Computed properties of TaIr5 (Cmmm)

TaIr5 was built from TiIr5 (Cmmm) by replacing Ti by Ta.

The geometry is from r2SCAN (VASP, 450 eV cutoff) under symmetry constraints. Values from PBEsol (GPAW) and the machine-learned potential SevenNet-0 follow a separate relaxation.

Computing times, on virtual CPUs of a shared Intel Xeon server
Method | k-points | One run
r2SCAN (VASP) | 10×10×10 | not given
r2SCAN (GPAW) | 10×10×10 | 7.1 min on 8 CPUs
PBEsol (GPAW) | 10×10×10 | 4.5 min on 4 CPUs
r2SCAN-L (VASP) | 10×10×10 | not given
SevenNet-0 | n/a | under 1 s on 1 CPU
One run is the wall time to compute the 6-atom cell from scratch, at fixed geometry with those k-points, plus any analysis of its bands, orbitals and charges, which differs between methods.

The density of states is a broadened average over interpolated bands, and can be 20% or more from the value at the Fermi level itself.

The crystal is orthorhombic (Cmmm). Its primitive cell in POSCAR format:
TaIr5
1.0
1.9455 -5.8298 0
1.9455 5.8298 0
0 0 3.8998
Ta Ir
1 5
Direct
0 0 0
0.5 0.5 0.5
0.662 0.338 0
0.338 0.662 0
0.8313 0.1687 0.5
0.1687 0.8313 0.5

Method | Formation energy (eV/atom) | Volume per atom (Å³) | Bulk modulus (GPa) | Density of states within 0.4 eV of E_F (states/eV per atom)
r2SCAN | −0.456 | 14.74 | n/a | 0.62
PBEsol | −0.408 | 14.48 | n/a | 0.66
SevenNet-0 | −0.425 | 15.03 | 338 | n/a

It has no band gap in r2SCAN, and the states at the Fermi level are mainly Ir d.

At 0 K, SevenNet-0 finds a vibration that is very soft or unstable.